Relaxed structures: LiTi3Se6

One point defect at a time was put into LiTi3Se6: Ti vacancy (site 1 of 2); Se vacancy (site 1 of 3); N interstitial. The perfect cell has 30 atoms. Its lattice was held, and the atoms relaxed.

LiTi3Se6 (P-3m1), relaxed in PBE+D3(BJ) (VASP):
{"group": "P-3m1", "cell": {"a": 3.514, "c": 18.108}, "sites": [["Li", "1b", 0, 0, 0.5], ["Se", "2d", "1/3", "2/3", 0.0851], ["Se", "2d", "1/3", "2/3", 0.41], ["Se", "2d", "1/3", "2/3", 0.7621], ["Ti", "1a", 0, 0, 0], ["Ti", "2c", 0, 0, 0.3215]]}

A neutral Ti vacancy (site 1 of 2) in LiTi3Se6 (P-3m1), 30-atom cell, relaxed in PBE+D3(BJ) (VASP):
{"group": "P31m", "cell": {"a": 6.086, "c": 18.108}, "sites": [["Li", "1a", 0, 0, 0.5092], ["Li", "2b", "1/3", "2/3", 0.5078], ["Se", "3c", 0, 0.3279, 0.7582], ["Se", "3c", 0, 0.3329, 0.0821], ["Se", "3c", 0, 0.3331, 0.4101], ["Se", "3c", 0, 0.6654, 0.9114], ["Se", "3c", 0, 0.6665, 0.238], ["Se", "3c", 0, 0.6703, 0.5939], ["Ti", "1a", 0, 0, 0.322], ["Ti", "1a", 0, 0, 0.9964], ["Ti", "2b", "1/3", "2/3", 0.3222], ["Ti", "2b", "1/3", "2/3", 0.6798], ["Ti", "2b", "1/3", "2/3", 0.9966]]}

A neutral Se vacancy (site 1 of 3) in LiTi3Se6 (P-3m1), 30-atom cell, relaxed in PBE+D3(BJ) (VASP):
{"group": "P31m", "cell": {"a": 6.086, "c": 18.108}, "sites": [["Li", "3c", 0, 0.3392, 0.5023], ["Se", "1a", 0, 0, 0.59], ["Se", "1a", 0, 0, 0.9133], ["Se", "2b", "1/3", "2/3", 0.2353], ["Se", "2b", "1/3", "2/3", 0.5897], ["Se", "2b", "1/3", "2/3", 0.9133], ["Se", "3c", 0, 0.6661, 0.7619], ["Se", "3c", 0, 0.6674, 0.0835], ["Se", "3c", 0, 0.6864, 0.4102], ["Ti", "3c", 0, 0.3318, 0.6785], ["Ti", "3c", 0, 0.3337, 0.9982], ["Ti", "3c", 0, 0.3817, 0.326]]}

A neutral N interstitial in LiTi3Se6 (P-3m1), 30-atom cell, relaxed in PBE+D3(BJ) (VASP):
31
Lattice="5.2704 3.0429 0 5.2704 -3.0429 0 0 0 -18.1082" pbc="T T T"
Se 3.566 -1.998 -16.7
Se 1.782 1.021 -16.669
Se 5.289 1.033 -16.669
Se 7.472 0.257 -14.353
Se 0.101 0.034 -13.732
Se 3.594 0.07 -13.732
N 6.795 -0.134 -12.621
Ti 8.616 -0.925 -12.346
Ti 7.02 1.839 -12.346
Ti 5.169 -1.073 -12.165
Se 1.755 0.899 -10.638
Se 8.77 1.006 -10.585
Se 5.17 1.071 -10.638
Li 5.302 -0.996 -9.067
Li 3.457 1.984 -9.041
Li 6.961 2.001 -9.041
Se 3.497 -0.02 -7.413
Se 7.007 -0.012 -7.414
Se 10.515 -0.004 -7.413
Ti 5.25 -1.026 -5.818
Ti 3.502 2.013 -5.825
Ti 7.008 2.026 -5.825
Se 1.742 1.006 -4.313
Se 5.256 1.006 -4.313
Se 8.765 1.003 -4.317
Se 5.289 -3.025 -1.641
Se 3.538 0.007 -1.641
Se 7.06 0.019 -1.646
Ti 1.764 -0.995 -0.112
Ti 5.323 -0.984 -0.118
Ti 3.534 2.025 -0.112
